Ta2Nb5C7 (C2/m)

This crystal was modelled from Ta2Nb5N7 (C2/m; itself made from NbN by substitution) by replacing N by C.

Method
Structure relaxed by PBEsol in the program VASP. Relaxed separately: the machine-learned potential MACE-MPA-0.

Computing times, on virtual CPUs of a shared server
Method | k-points | One run
PBEsol (VASP) | 10×10×3 | 2.7 min on 8 CPUs
MACE-MPA-0 | n/a | under 1 s on 1 CPU
One run is the wall time to compute the 14-atom cell from scratch, at fixed geometry with those k-points, plus any analysis of its bands, orbitals and charges, which differs between methods.

The density of states is a broadened average over interpolated bands, and can be 20% or more from the value at the Fermi level itself. The formation energy's elemental references include diamond-cubic C.

Structure
The crystal is monoclinic (C2/m). Its primitive cell in POSCAR format:
Ta2Nb5C7
1.0
5.2154 -1.5701 0.0037
5.2154 1.5701 0.0037
-0.9404 0 9.395
C Nb Ta
7 5 2
Direct
0.8572 0.8572 0.9288
0.4285 0.4285 0.2149
0 0 0.5
0.5715 0.5715 0.7851
0.1428 0.1428 0.0712
0.7156 0.7156 0.3586
0.2844 0.2844 0.6414
0.7858 0.7858 0.1424
0.9278 0.9278 0.7153
0.5 0.5 0
0.0722 0.0722 0.2847
0.2142 0.2142 0.8576
0.3579 0.3579 0.4284
0.6421 0.6421 0.5716

Properties
Method | Formation energy (eV/atom) | Volume per atom (Å³) | Bulk modulus (GPa) | Density of states within 0.4 eV of E_F (states/eV per atom)
PBEsol | −0.653 | 10.99 | n/a | 0.35
MACE-MPA-0 | −0.576 | 11.36 | 347 | n/a

It has no band gap in PBEsol.

Stability
At 0 K, MACE-MPA-0 finds no imaginary vibration in a supercell of 56 atoms.